Relaxed structures: Ru3Rh

Films of Ru3Rh with (001) faces were cut to different thicknesses. Each has the bulk's composition, and bare surfaces. Indices refer to the conventional cell of the ordered crystal (Cmcm). On the hexagonal axes of the simpler crystal in which Ru and Rh aren't told apart, (001) is of the type {0001}. The in-plane lattice was held at the bulk's, and all atoms relaxed.

The (001) surface of Ru3Rh (Cmcm), 4.3 Å film, relaxed in PBE (Quantum ESPRESSO):
8
Lattice="5.4423 0 0 -2.7211 4.7193 0 0 0 15.1528" pbc="T T F"
Rh 0 3.886 6.521
Ru 1.332 1.618 6.568
Ru 4.11 1.618 6.568
Ru 2.721 3.904 6.612
Ru 0 0.816 8.541
Rh 2.721 0.833 8.632
Ru -1.389 3.102 8.585
Ru 1.389 3.102 8.585

The (001) surface of Ru3Rh (Cmcm), 6.5 Å film, relaxed in PBE (Quantum ESPRESSO):
12
Lattice="5.4423 0 0 -2.7211 4.7193 0 0 0 17.3055" pbc="T T F"
Rh 0 3.902 6.497
Ru 1.318 1.6 6.564
Ru 4.124 1.6 6.564
Ru 2.721 3.912 6.619
Ru 0 0.794 8.653
Rh 2.721 0.787 8.653
Ru -1.328 3.146 8.653
Ru 1.328 3.146 8.653
Ru 1.318 1.6 10.742
Ru 4.124 1.6 10.742
Ru 2.721 3.912 10.687
Rh 0 3.902 10.808

The (001) surface of Ru3Rh (Cmcm), 8.6 Å film, relaxed in PBE (Quantum ESPRESSO):
16
Lattice="5.4423 0 0 -2.7211 4.7193 0 0 0 19.4583" pbc="T T F"
Rh 0 3.919 6.5
Ru 1.343 1.602 6.572
Ru 4.099 1.602 6.572
Ru 2.721 3.923 6.615
Rh 2.721 0.78 8.646
Ru -1.341 3.148 8.645
Ru 1.341 3.148 8.645
Ru 0 0.794 8.672
Ru 1.38 1.572 10.813
Ru 4.063 1.572 10.813
Rh 0 3.939 10.812
Ru 2.721 3.925 10.786
Ru 0 0.796 12.844
Ru -1.378 3.118 12.886
Ru 1.378 3.118 12.886
Rh 2.721 0.801 12.958
